Pt2SSe2Te (Pm)

The starting structure is that of PtSSe (P3m1), with half of the S replaced by Te in one ordered arrangement.

PBE+D3(BJ): plane-wave DFT, gave the structure
r2SCAN: meta-GGA DFT, at the PBE+D3(BJ) geometry

Computing times, on virtual CPUs of a shared Intel Xeon (Granite Rapids) server
Method | k-points | One run
PBE+D3(BJ) | 7×9×5 | 2.2 min on 1 CPU
r2SCAN | 7×9×5 | 2.3 min on 1 CPU
One run is the wall time to compute the 6-atom cell from scratch, at fixed geometry with those k-points, plus any analysis of its bands, orbitals and charges, which differs between methods.

The density of states is a broadened average over interpolated bands, and can be 20% or more from the value at the Fermi level itself. The formation energy's elemental references include the S8 molecule. The k-mesh alone can make changes of about 3% in the density of states, so its trend here is hardly resolved.

data_Pt2SSe2Te
_symmetry_space_group_name_H-M 'Pm'
_symmetry_Int_Tables_number 6
_cell_length_a 4.939
_cell_length_b 3.792
_cell_length_c 6.562
_cell_angle_alpha 90
_cell_angle_beta 90.76
_cell_angle_gamma 90
loop_
_atom_site_label
_atom_site_fract_x
_atom_site_fract_y
_atom_site_fract_z
S1 0.7716 0.5 0.1603
Se1 0.2827 0 0.0023
Se2 0.2392 0.5 0.501
Te1 0.7073 0 0.6691
Pt1 0.9942 0 0.3247
Pt2 0.005 0.5 0.8426

Property | PBE+D3(BJ) | r2SCAN
Formation energy (eV/atom) | −0.379 | n/a
Bulk modulus (GPa) | 66 | n/a
Density of states within 0.4 eV of E_F (states/eV per atom) | 0.28 | 0.24
Shear modulus (GPa) | 41 | n/a

At 0 K, PBE+D3(BJ) finds no imaginary vibration at the zone centre.